Hexagonal Cr4ZnSiC2 from first principles

This crystal was derived from Cr4ZnGeC2 (P-6m2; itself made from Cr2AlC by substitution) by replacing Ge by Si.

How was it computed?
The geometry is from PBEsol (VASP, 520 eV cutoff) under symmetry constraints. Values from the machine-learned potential SevenNet-l3i5 follow a separate relaxation.

Computing times, on virtual CPUs of a shared server
Method | k-points | One run
PBEsol (VASP) | 14×14×3 | 2.4 min on 1 CPU
TPSS (VASP) | 14×14×3 | 8.2 min on 2 CPUs
SevenNet-l3i5 | n/a | under 1 s on 1 CPU
One run is the wall time to compute the 8-atom cell from scratch, at fixed geometry with those k-points, plus any analysis of its bands, orbitals and charges, which differs between methods.

The density of states is a broadened average over interpolated bands, and can be 20% or more from the value at the Fermi level itself. The properties listed below are for a state with no moment on Cr. The formation energy's elemental references include diamond-cubic C.

Where are the atoms?
Hexagonal, P-6m2 (No. 187), with a = 2.820 Å, c = 12.174 Å
C 2g (0, 0, 0.2431)
Cr 2h (1/3, 2/3, 0.1519), 2i (2/3, 1/3, 0.3263)
Zn 1d (1/3, 2/3, 1/2)
Si 1e (2/3, 1/3, 0)

What does the calculation predict?
Property | Method and value
Formation energy (eV/atom) | PBEsol gives −0.175, SevenNet-l3i5 gives −0.200
Volume per atom (Å³) | PBEsol gives 10.48, SevenNet-l3i5 gives 10.88
Bulk modulus (GPa) | SevenNet-l3i5 gives 183
Density of states at E_F (states/eV per atom) | PBEsol gives 0.68

It has no band gap in PBEsol, and the states at the Fermi level are mainly Cr d.

What is known of its stability?
At 0 K, SevenNet-l3i5 finds no imaginary vibration in a supercell of 32 atoms.